Relaxed structures: IrAl3

Films of IrAl3 with (111) faces were cut to different thicknesses. Each has the bulk's composition, and bare surfaces. The in-plane lattice was held at the bulk's, and all atoms relaxed.

The (111) surface of IrAl3 (Pm-3m), 6.7 Å film, relaxed in PBEsol (VASP):
12
Lattice="5.4375 0 0 -2.7187 4.709 0 0 0 17.4397" pbc="T T F"
Al 1.378 0.796 6.415
Al 4.059 0.796 6.415
Al 2.719 3.117 6.415
Ir 0 3.139 6.604
Al 0 1.57 8.72
Ir 2.719 1.57 8.72
Al -1.359 3.924 8.72
Al 1.359 3.924 8.72
Ir 0 0 10.836
Al 2.719 0.022 11.025
Al 1.378 2.344 11.025
Al 4.059 2.344 11.025

The (111) surface of IrAl3 (Pm-3m), 8.9 Å film, relaxed in PBEsol (VASP):
16
Lattice="5.4375 0 0 -2.7187 4.709 0 0 0 19.6595" pbc="T T F"
Al 1.381 0.797 6.408
Al 4.056 0.797 6.408
Al 2.719 3.114 6.408
Ir 0 3.139 6.619
Al 0 1.567 8.702
Ir 2.719 1.57 8.748
Al -1.362 3.926 8.702
Al 1.362 3.926 8.702
Ir 0 0 10.912
Al 2.719 0.003 10.958
Al 1.362 2.353 10.958
Al 4.075 2.353 10.958
Ir 0 3.139 13.04
Al 1.338 0.772 13.251
Al 4.1 0.772 13.251
Al 2.719 3.164 13.251

The (111) surface of IrAl3 (Pm-3m), 11.1 Å film, relaxed in PBEsol (VASP):
20
Lattice="5.4375 0 0 -2.7187 4.709 0 0 0 21.8793" pbc="T T F"
Al 1.385 0.799 6.405
Al 4.053 0.799 6.405
Al 2.719 3.11 6.405
Ir 0 3.139 6.6
Al 0 1.563 8.688
Al -1.365 3.928 8.688
Al 1.365 3.928 8.688
Ir 2.719 1.57 8.788
Ir 0 0 10.94
Al 2.719 0 10.94
Al -1.359 2.354 10.94
Al 1.359 2.354 10.94
Ir 0 3.139 13.091
Al 1.353 0.781 13.191
Al 4.084 0.781 13.191
Al 2.719 3.146 13.191
Ir 2.719 1.57 15.279
Al 0 1.599 15.474
Al -1.334 3.91 15.474
Al 1.334 3.91 15.474

The (111) surface of IrAl3 (Pm-3m), 13.3 Å film, relaxed in PBEsol (VASP):
24
Lattice="5.4375 0 0 -2.7187 4.709 0 0 0 24.0991" pbc="T T F"
Al 1.385 0.8 6.411
Al 4.052 0.8 6.411
Al 2.719 3.11 6.411
Ir 0 3.139 6.595
Al 0 1.561 8.689
Al -1.367 3.929 8.689
Al 1.367 3.929 8.689
Ir 2.719 1.57 8.779
Al -1.357 2.356 10.931
Al 1.357 2.356 10.931
Al 0 4.706 10.931
Ir 0 0 10.982
Ir 0 3.139 13.117
Al 1.357 0.783 13.168
Al 4.081 0.783 13.168
Al 2.719 3.143 13.168
Ir 2.719 1.57 15.32
Al 0 1.579 15.41
Al -1.352 3.92 15.41
Al 1.352 3.92 15.41
Ir 0 0 17.504
Al 2.719 0.03 17.689
Al 1.385 2.34 17.689
Al 4.052 2.34 17.689
